Relaxed structures: MnO2

In MnO2, every Mn atom was replaced by Ti, V, Mo or Sn. Each began in the structure of MnO2, and the atoms and the lattice relaxed within its symmetry.

MnO2 (P42nm), spin-polarized, relaxed in PBE (GPAW):
{"group": "P4_2nm", "cell": {"a": 4.452, "c": 2.883}, "sites": [["Mn", "2a", 0, 0, 0.9953], ["O", "4c", 0.1947, 0.8053, 0.5023]]}

TiO2 (P42nm), relaxed in PBE (GPAW) (doubtful):
{"group": "P4_2nm", "cell": {"a": 4.648, "c": 2.972}, "sites": [["O", "4c", 0.1951, 0.8049, 0.5057], ["Ti", "2a", 0, 0, 0.9887]]}

VO2 (P42nm), spin-polarized, not the ground state, relaxed in PBE (GPAW):
{"group": "P4_2nm", "cell": {"a": 4.58, "c": 2.885}, "sites": [["O", "4c", 0.2032, 0.7968, 0.4818], ["V", "2a", 0, 0, 0.0364]]}

MoO2 (P42/mnm), relaxed in PBE (GPAW):
{"group": "P4_2/mnm", "cell": {"a": 4.94, "c": 2.725}, "sites": [["Mo", "2a", 0, 0, 0], ["O", "4f", 0.2177, 0.7823, 0.5]]}

MoO2 (P42nm), held on the lattice of MnO2, relaxed in PBE (GPAW):
{"group": "P4_2nm", "cell": {"a": 4.452, "c": 2.883}, "sites": [["Mo", "2a", 0, 0, 0.0003], ["O", "4c", 0.2062, 0.7938, 0.4999]]}
